Relaxed structures: MgGeAs2

Superlattices of MgGeAs2 and MgGeSb2 were built with (001) interfaces. Each has n planes of As and then n of Sb, and n was varied. Each stands free: its atoms and lattice relaxed, so the two kinds of layer share one in-plane lattice. The two pure crystals are given unstrained, in the same structure.

MgGeAs2 (I-42d), relaxed in SG4 (VASP):
{"group": "I-42d", "cell": {"a": 5.973, "c": 10.969}, "sites": [["As", "8d", 0.2246, 0.75, 0.625], ["Ge", "4b", 0, 0, 0.5], ["Mg", "4a", 0, 0, 0]]}

MgGeSbAs (I212121), 1 + 1 superlattice, relaxed in HSE06 (VASP):
{"group": "I2_12_12_1", "cell": {"a": 6.108, "b": 6.249, "c": 11.639}, "sites": [["As", "4b", 0.25, 0.4666, 0], ["Ge", "4c", 0, 0.25, 0.8814], ["Mg", "4c", 0, 0.25, 0.392], ["Sb", "4a", 0.238, 0, 0.75]]}

MgGeSbAs (I212121), 1 + 1 superlattice, relaxed in PBEsol (VASP):
{"group": "I2_12_12_1", "cell": {"a": 6.101, "b": 6.273, "c": 11.573}, "sites": [["As", "4b", 0.25, 0.0345, 0], ["Ge", "4c", 0, 0.25, 0.1196], ["Mg", "4c", 0, 0.25, 0.6058], ["Sb", "4a", 0.2407, 0.5, 0.25]]}

MgGeSbAs (I212121), 1 + 1 superlattice, relaxed in r2SCAN (VASP):
{"group": "I2_12_12_1", "cell": {"a": 6.115, "b": 6.251, "c": 11.657}, "sites": [["As", "4b", 0.25, 0.0327, 0], ["Ge", "4c", 0, 0.25, 0.1186], ["Mg", "4c", 0, 0.25, 0.6077], ["Sb", "4a", 0.239, 0.5, 0.25]]}

MgGeSbAs (I212121), 1 + 1 superlattice, relaxed in SG4 (VASP):
{"group": "I2_12_12_1", "cell": {"a": 6.088, "b": 6.287, "c": 11.47}, "sites": [["As", "4b", 0.25, 0.0363, 0], ["Ge", "4c", 0, 0.25, 0.1202], ["Mg", "4c", 0, 0.25, 0.6036], ["Sb", "4a", 0.242, 0.5, 0.25]]}

MgGeSbAs (P-4), 2 + 2 superlattice, relaxed in PBEsol (VASP):
{"group": "P-4", "cell": {"a": 6.219, "c": 11.414}, "sites": [["As", "4h", 0.2416, 0.7135, 0.8879], ["Ge", "1b", 0, 0, 0.5], ["Ge", "1c", 0.5, 0.5, 0], ["Ge", "2g", 0, 0.5, 0.763], ["Mg", "1a", 0, 0, 0], ["Mg", "1d", 0.5, 0.5, 0.5], ["Mg", "2g", 0, 0.5, 0.2091], ["Sb", "4h", 0.2396, 0.759, 0.362]]}

MgGeSbAs (P-4), 2 + 2 superlattice, relaxed in r2SCAN (VASP):
{"group": "P-4", "cell": {"a": 6.202, "c": 11.564}, "sites": [["As", "4h", 0.2444, 0.7165, 0.8872], ["Ge", "1b", 0, 0, 0.5], ["Ge", "1c", 0.5, 0.5, 0], ["Ge", "2g", 0, 0.5, 0.7656], ["Mg", "1a", 0, 0, 0], ["Mg", "1d", 0.5, 0.5, 0.5], ["Mg", "2g", 0, 0.5, 0.2157], ["Sb", "4h", 0.2384, 0.2431, 0.6371]]}

MgGeSbAs (P-4), 2 + 2 superlattice, relaxed in SG4 (VASP):
{"group": "P-4", "cell": {"a": 6.269, "c": 10.997}, "sites": [["As", "4h", 0.2343, 0.7054, 0.8904], ["Ge", "1b", 0, 0, 0.5], ["Ge", "1c", 0.5, 0.5, 0], ["Ge", "2g", 0, 0.5, 0.7572], ["Mg", "1a", 0, 0, 0], ["Mg", "1d", 0.5, 0.5, 0.5], ["Mg", "2g", 0, 0.5, 0.1878], ["Sb", "4h", 0.2307, 0.7518, 0.3582]]}

MgGeSbAs (I212121), 3 + 3 superlattice, relaxed in HSE06 (VASP):
{"group": "I2_12_12_1", "cell": {"a": 6.173, "b": 6.219, "c": 34.711}, "sites": [["As", "4a", 0.2184, 0, 0.75], ["As", "8d", 0.2457, 0.4676, 0.1744], ["Ge", "4c", 0, 0.25, 0.1344], ["Ge", "4c", 0, 0.25, 0.4547], ["Ge", "4c", 0, 0.25, 0.7881], ["Mg", "4c", 0, 0.25, 0.2872], ["Mg", "4c", 0, 0.25, 0.6393], ["Mg", "4c", 0, 0.25, 0.9542], ["Sb", "4b", 0.25, 0.483, 0.5], ["Sb", "8d", 0.2356, 0.0051, 0.409]]}

MgGeSbAs (I212121), 3 + 3 superlattice, relaxed in PBEsol (VASP):
{"group": "I2_12_12_1", "cell": {"a": 6.201, "b": 6.256, "c": 34.264}, "sites": [["As", "4a", 0.218, 0.5, 0.25], ["As", "8d", 0.2441, 0.033, 0.8252], ["Ge", "4c", 0, 0.25, 0.212], ["Ge", "4c", 0, 0.25, 0.5455], ["Ge", "4c", 0, 0.25, 0.8657], ["Mg", "4c", 0, 0.25, 0.0461], ["Mg", "4c", 0, 0.25, 0.3592], ["Mg", "4c", 0, 0.25, 0.7132], ["Sb", "4b", 0.25, 0.0168, 0.5], ["Sb", "8d", 0.2369, 0.4932, 0.5915]]}

MgGeSbAs (I212121), 3 + 3 superlattice, relaxed in r2SCAN (VASP):
{"group": "I2_12_12_1", "cell": {"a": 6.188, "b": 6.234, "c": 34.649}, "sites": [["As", "4a", 0.2192, 0, 0.75], ["As", "8d", 0.2458, 0.4683, 0.1747], ["Ge", "4c", 0, 0.25, 0.1347], ["Ge", "4c", 0, 0.25, 0.4545], ["Ge", "4c", 0, 0.25, 0.7879], ["Mg", "4c", 0, 0.25, 0.2871], ["Mg", "4c", 0, 0.25, 0.6395], ["Mg", "4c", 0, 0.25, 0.9542], ["Sb", "4b", 0.25, 0.4832, 0.5], ["Sb", "8d", 0.2362, 0.0049, 0.4088]]}

MgGeSbAs (I212121), 3 + 3 superlattice, relaxed in SG4 (VASP):
{"group": "I2_12_12_1", "cell": {"a": 6.207, "b": 6.271, "c": 33.814}, "sites": [["As", "4a", 0.216, 0.5, 0.25], ["As", "8d", 0.2421, 0.0346, 0.8246], ["Ge", "4c", 0, 0.25, 0.2119], ["Ge", "4c", 0, 0.25, 0.5457], ["Ge", "4c", 0, 0.25, 0.8657], ["Mg", "4c", 0, 0.25, 0.0464], ["Mg", "4c", 0, 0.25, 0.3574], ["Mg", "4c", 0, 0.25, 0.7139], ["Sb", "4b", 0.25, 0.0169, 0.5], ["Sb", "8d", 0.2379, 0.4914, 0.592]]}

MgGeSb2 (I-42d), relaxed in SG4 (VASP):
{"group": "I-42d", "cell": {"a": 6.419, "c": 12.012}, "sites": [["Ge", "4b", 0, 0, 0.5], ["Mg", "4a", 0, 0, 0], ["Sb", "8d", 0.2278, 0.75, 0.625]]}
